Relaxed structures: Y2InGaAl2N6

One point defect at a time was put into Y2InGaAl2N6: N vacancy (site 1 of 6); In-on-Y antisite (site 1 of 2). The perfect cell has 36 atoms. Its lattice was held, and the atoms relaxed.

A neutral N vacancy (site 1 of 6) in Y2InGaAl2N6 (P1), 36-atom cell, spin-polarized, relaxed in PBE:
35
Lattice="-5.9714 -0.0208 5.3541 2.9612 -5.1939 5.3471 2.9948 5.2098 5.3439" pbc="T T T"
N -1.885 0.055 2.925
N 0.975 -1.931 3.52
N 0.784 1.797 3.602
Y -1.807 -0.026 5.284
Al 1.012 -1.793 5.404
Al 0.822 1.668 5.49
N -4.02 0.067 5.727
N -0.822 -2.027 5.938
N 1.668 -0.016 5.882
N 2.203 -3.166 6.084
N -0.95 1.934 6.144
In 2.08 3.291 7.678
Ga 1.993 -3.387 8.041
In -1.018 -1.804 8.092
Y -4.136 -0.036 8.11
Ga -1.019 1.773 8.129
Y 1.811 -0.003 8.259
N 4.046 0.14 8.531
N -1.944 0.094 8.625
N -2.173 -3.422 8.862
N 0.971 -1.983 8.886
N 0.783 1.884 8.86
N -2.027 3.255 8.954
Al -1.972 -3.408 10.731
Al 0.979 1.786 10.735
Al 0.969 -1.81 10.764
Al -1.751 3.522 10.787
Y -1.963 0.076 10.916
Y 4.076 0.122 10.886
N 1.724 -0.008 11.101
N -0.878 -1.933 11.305
N -0.804 2.024 11.484
Y 1.832 -0.043 13.448
In -1.041 -1.828 13.485
Ga -0.964 1.817 13.464

A neutral In-on-Y antisite (site 1 of 2) in Y2InGaAl2N6 (P1), 36-atom cell, relaxed in PBE:
36
Lattice="-5.9714 -0.0208 5.3541 2.9612 -5.1939 5.3471 2.9948 5.2098 5.3439" pbc="T T T"
N -1.881 0.128 3.203
N 0.992 -1.944 3.522
N 0.819 1.815 3.519
Al 1.002 -1.801 5.41
Al 0.962 1.789 5.406
Y -1.887 0.042 5.522
N -4.229 -0.017 5.79
N 1.696 0.002 5.799
N -0.852 -2.009 5.91
N 2.14 3.245 5.903
N 2.136 -3.208 6.095
N -0.823 2.013 6.097
Ga 2.008 -3.366 8.07
In -0.976 -1.816 8.103
Y -4.143 -0.042 8.13
In 1.878 -0.009 8.053
Ga -0.959 1.772 8.073
In 1.991 3.371 8.093
N 4.044 0.116 8.446
N -1.936 0.1 8.498
N 1.051 -1.846 8.843
N 0.838 1.718 8.85
N -2.212 -3.393 8.869
N -1.954 3.232 8.871
Al -2.044 -3.439 10.749
Al -1.965 3.402 10.75
Al 1.028 -1.745 10.757
Y 4.004 0.067 10.793
Al 0.977 1.728 10.763
Y -1.936 0.04 10.866
N -0.848 -1.989 11.227
N 1.721 0.001 11.256
N -0.83 1.996 11.429
In -0.981 -1.844 13.418
Ga -0.981 1.812 13.4
Y 1.86 -0.015 13.555
